Relaxed structures: CsLaAl2Ge2

Biaxial strain was applied to CsLaAl2Ge2 in the (001) plane. Positive strain is tensile. Indices refer to the conventional cell of the ordered crystal (Pmm2). On the hexagonal axes of the simpler crystal in which Cs and La aren't told apart, (001) is of the type {10-10}. The atoms and the rest of the lattice relaxed, so that the only stress is the imposed one.

CsLaAl2Ge2 (Pmm2), -1.2% biaxial strain in the (001) plane, relaxed in PBE (GPAW):
{"group": "Pmm2", "cell": {"a": 4.301, "b": 4.96, "c": 7.757}, "sites": [["Al", "1b", 0, 0.5, 0.3414], ["Al", "1d", 0.5, 0.5, 0.8247], ["Cs", "1a", 0, 0, 0.0034], ["Ge", "1b", 0, 0.5, 0.6561], ["Ge", "1d", 0.5, 0.5, 0.1836], ["La", "1c", 0.5, 0, 0.4908]]}

CsLaAl2Ge2 (Pmm2), +1.2% biaxial strain in the (001) plane, relaxed in PBE (GPAW):
{"group": "Pmm2", "cell": {"a": 4.406, "b": 5.08, "c": 7.632}, "sites": [["Al", "1b", 0, 0.5, 0.3403], ["Al", "1d", 0.5, 0.5, 0.8255], ["Cs", "1a", 0, 0, 0.0025], ["Ge", "1b", 0, 0.5, 0.6599], ["Ge", "1d", 0.5, 0.5, 0.1842], ["La", "1c", 0.5, 0, 0.4875]]}

CsLaAl2Ge2 (Pmm2), +2.4% biaxial strain in the (001) plane, relaxed in PBE (GPAW):
{"group": "Pmm2", "cell": {"a": 4.458, "b": 5.141, "c": 7.579}, "sites": [["Al", "1b", 0, 0.5, 0.3398], ["Al", "1d", 0.5, 0.5, 0.8258], ["Cs", "1a", 0, 0, 0.0021], ["Ge", "1b", 0, 0.5, 0.6617], ["Ge", "1d", 0.5, 0.5, 0.1847], ["La", "1c", 0.5, 0, 0.4858]]}

CsLaAl2Ge2 (Pmm2), +2.4% biaxial strain in the (001) plane, other dimensions held, relaxed in PBE (GPAW):
{"group": "Pmm2", "cell": {"a": 4.458, "b": 5.141, "c": 7.691}, "sites": [["Al", "1b", 0, 0.5, 0.3411], ["Al", "1d", 0.5, 0.5, 0.8244], ["Cs", "1a", 0, 0, 0.0025], ["Ge", "1b", 0, 0.5, 0.6601], ["Ge", "1d", 0.5, 0.5, 0.1859], ["La", "1c", 0.5, 0, 0.4859]]}
